Crystal record: Au3BiSe4 (I-42m)

This crystal was built from Cu3BiSe4 (I-42m) by replacing Cu by Au.

Structure relaxed by r2SCAN in a DFT program. Relaxed separately: the hybrid HSE06, PBEsol and the machine-learned potential SevenNet-0.

Computing times, on virtual CPUs of a shared Intel Xeon server
Method | k-points | One run
r2SCAN | 8×8×8 | 2.7 min on 2 CPUs
PBEsol | 8×8×8 | 4.1 min on 1 CPU
r2SCAN+rVV10 | 8×8×8 | 2.9 min on 1 CPU
HSE06 | 7×7×7 | 3.1 min on 12 CPUs
SevenNet-0 | n/a | under 1 s on 1 CPU
One run is the wall time to compute the 8-atom cell from scratch, at fixed geometry with those k-points, plus any analysis of its bands, orbitals and charges, which differs between methods.

A machine-learned potential finds that this structure, once disturbed, distorts and gains at least 40 meV per atom. HSE06 tends to make a metal's bands too wide and its moments too large, so a GGA is often nearer to measurement. The density of states is a broadened average over interpolated bands, and can be 20% or more from the value at the Fermi level itself.

data_Au3BiSe4
_symmetry_space_group_name_H-M 'I-42m'
_symmetry_Int_Tables_number 121
_cell_length_a 6.078
_cell_length_b 6.078
_cell_length_c 11.997
_cell_angle_alpha 90
_cell_angle_beta 90
_cell_angle_gamma 90
loop_
_atom_site_label
_atom_site_fract_x
_atom_site_fract_y
_atom_site_fract_z
Au1 0 0 0.5
Au2 0 0.5 0.25
Se1 0.2663 0.2663 0.133
Bi1 0 0 0

Formation energy (eV/atom): r2SCAN gives 0.017, HSE06 gives 0.032, PBEsol gives 0.047, SevenNet-0 gives −0.112
Volume per atom (Å³): r2SCAN gives 27.70, HSE06 gives 27.62, PBEsol gives 27.02, SevenNet-0 gives 28.44
Bulk modulus (GPa): PBEsol gives 66
Density of states within 0.4 eV of E_F (states/eV per atom): r2SCAN gives 0.57, HSE06 gives 0.45, PBEsol gives 0.56
Shear modulus (GPa): PBEsol gives 9
Debye temperature from elasticity (K): PBEsol gives 115

It has no band gap in r2SCAN, and the states at the Fermi level are mainly Se p and Au d. It has none in HSE06 either.

At 0 K, r2SCAN finds no imaginary vibration at the zone centre, though SevenNet-0 finds a vibration that is very soft or unstable.